Relaxed structures: TiSe

In TiSe, one Ti atom in 18 was replaced by Zr, Sn or Hf. All runs used one cell of 36 atoms, in which the atoms and the lattice relaxed.

Zr substituting for Ti in TiSe (P63/mmc), 1 in 18, relaxed in r2SCAN:
{"group": "R-3m", "cell": {"a": 10.308, "c": 20.351}, "sites": [["Se", "18h", 0.1069, 0.5534, 0.7524], ["Se", "18h", 0.1099, 0.555, 0.4172], ["Se", "18h", 0.1107, 0.2215, 0.4156], ["Ti", "3b", 0, 0, 0.5], ["Ti", "6c", 0, 0, 0.1673], ["Ti", "6c", 0, 0, 0.3327], ["Ti", "18f", 0, 0.3308, 0], ["Ti", "18g", 0, 0.3299, 0.5], ["Zr", "3a", 0, 0, 0]]}

Zr substituting for Ti in TiSe (P63/mmc), 1 in 18, relaxed in PBEsol:
{"group": "R-3m", "cell": {"a": 10.097, "c": 20.378}, "sites": [["Se", "18h", 0.1064, 0.5532, 0.752], ["Se", "18h", 0.1104, 0.5552, 0.417], ["Se", "18h", 0.1108, 0.2216, 0.4162], ["Ti", "3b", 0, 0, 0.5], ["Ti", "6c", 0, 0, 0.167], ["Ti", "6c", 0, 0, 0.3329], ["Ti", "18f", 0, 0.333, 0], ["Ti", "18g", 0, 0.3314, 0.5], ["Zr", "3a", 0, 0, 0]]}

Zr substituting for Ti in TiSe (P63/mmc), 1 in 18, relaxed in HSE06:
{"group": "R-3m", "cell": {"a": 10.131, "c": 20.459}, "sites": [["Se", "18h", 0.1064, 0.5532, 0.752], ["Se", "18h", 0.1106, 0.5553, 0.417], ["Se", "18h", 0.1109, 0.2217, 0.4163], ["Ti", "3b", 0, 0, 0.5], ["Ti", "6c", 0, 0, 0.1669], ["Ti", "6c", 0, 0, 0.3331], ["Ti", "18f", 0, 0.3331, 0], ["Ti", "18g", 0, 0.3316, 0.5], ["Zr", "3a", 0, 0, 0]]}

Sn substituting for Ti in TiSe (P63/mmc), 1 in 18, relaxed in r2SCAN:
{"group": "R-3m", "cell": {"a": 10.472, "c": 20.311}, "sites": [["Se", "18h", 0.0971, 0.5486, 0.753], ["Se", "18h", 0.1097, 0.2195, 0.7483], ["Se", "18h", 0.1109, 0.2218, 0.4208], ["Sn", "3a", 0, 0, 0], ["Ti", "3b", 0, 0, 0.5], ["Ti", "6c", 0, 0, 0.1669], ["Ti", "6c", 0, 0, 0.3352], ["Ti", "18f", 0, 0.3572, 0], ["Ti", "18g", 0, 0.3439, 0.5]]}

Sn substituting for Ti in TiSe (P63/mmc), 1 in 18, relaxed in PBEsol:
{"group": "R-3m", "cell": {"a": 10.207, "c": 20.415}, "sites": [["Se", "18h", 0.0983, 0.5491, 0.7539], ["Se", "18h", 0.1105, 0.221, 0.4176], ["Se", "18h", 0.1108, 0.2216, 0.7497], ["Sn", "3a", 0, 0, 0], ["Ti", "3b", 0, 0, 0.5], ["Ti", "6c", 0, 0, 0.1667], ["Ti", "6c", 0, 0, 0.3331], ["Ti", "18f", 0, 0.3438, 0], ["Ti", "18g", 0, 0.334, 0.5]]}

Sn substituting for Ti in TiSe (P63/mmc), 1 in 18, relaxed in HSE06:
{"group": "R-3m", "cell": {"a": 10.32, "c": 20.433}, "sites": [["Se", "18h", 0.0973, 0.5486, 0.753], ["Se", "18h", 0.1094, 0.2189, 0.7475], ["Se", "18h", 0.1108, 0.5554, 0.0883], ["Sn", "3a", 0, 0, 0], ["Ti", "3b", 0, 0, 0.5], ["Ti", "6c", 0, 0, 0.1667], ["Ti", "6c", 0, 0, 0.3356], ["Ti", "18f", 0, 0.3602, 0], ["Ti", "18g", 0, 0.3493, 0.5]]}

Hf substituting for Ti in TiSe (P63/mmc), 1 in 18, relaxed in r2SCAN:
{"group": "R-3m", "cell": {"a": 10.294, "c": 20.347}, "sites": [["Hf", "3a", 0, 0, 0], ["Se", "18h", 0.108, 0.554, 0.7518], ["Se", "18h", 0.1102, 0.5551, 0.4169], ["Se", "18h", 0.1109, 0.2218, 0.4159], ["Ti", "3b", 0, 0, 0.5], ["Ti", "6c", 0, 0, 0.1674], ["Ti", "6c", 0, 0, 0.3329], ["Ti", "18f", 0, 0.331, 0], ["Ti", "18g", 0, 0.3314, 0.5]]}

Hf substituting for Ti in TiSe (P63/mmc), 1 in 18, relaxed in PBEsol:
{"group": "R-3m", "cell": {"a": 10.087, "c": 20.372}, "sites": [["Hf", "3a", 0, 0, 0], ["Se", "18h", 0.1073, 0.5537, 0.7516], ["Se", "18h", 0.1105, 0.5553, 0.4169], ["Se", "18h", 0.1109, 0.2218, 0.4163], ["Ti", "3b", 0, 0, 0.5], ["Ti", "6c", 0, 0, 0.1671], ["Ti", "6c", 0, 0, 0.3331], ["Ti", "18f", 0, 0.3329, 0], ["Ti", "18g", 0, 0.3322, 0.5]]}

Hf substituting for Ti in TiSe (P63/mmc), 1 in 18, relaxed in r2SCAN+rVV10:
{"group": "R-3m", "cell": {"a": 10.237, "c": 20.343}, "sites": [["Hf", "3a", 0, 0, 0], ["Se", "18h", 0.108, 0.554, 0.7518], ["Se", "18h", 0.1102, 0.5551, 0.4169], ["Se", "18h", 0.1109, 0.2218, 0.4159], ["Ti", "3b", 0, 0, 0.5], ["Ti", "6c", 0, 0, 0.1674], ["Ti", "6c", 0, 0, 0.3329], ["Ti", "18f", 0, 0.3311, 0], ["Ti", "18g", 0, 0.3314, 0.5]]}

Hf substituting for Ti in TiSe (P63/mmc), 1 in 18, relaxed in HSE06:
{"group": "R-3m", "cell": {"a": 10.121, "c": 20.46}, "sites": [["Hf", "3a", 0, 0, 0], ["Se", "18h", 0.1071, 0.5536, 0.7516], ["Se", "18h", 0.1107, 0.5553, 0.4168], ["Se", "18h", 0.1109, 0.2219, 0.4164], ["Ti", "3b", 0, 0, 0.5], ["Ti", "6c", 0, 0, 0.1671], ["Ti", "6c", 0, 0, 0.3332], ["Ti", "18f", 0, 0.3332, 0], ["Ti", "18g", 0, 0.3327, 0.5]]}
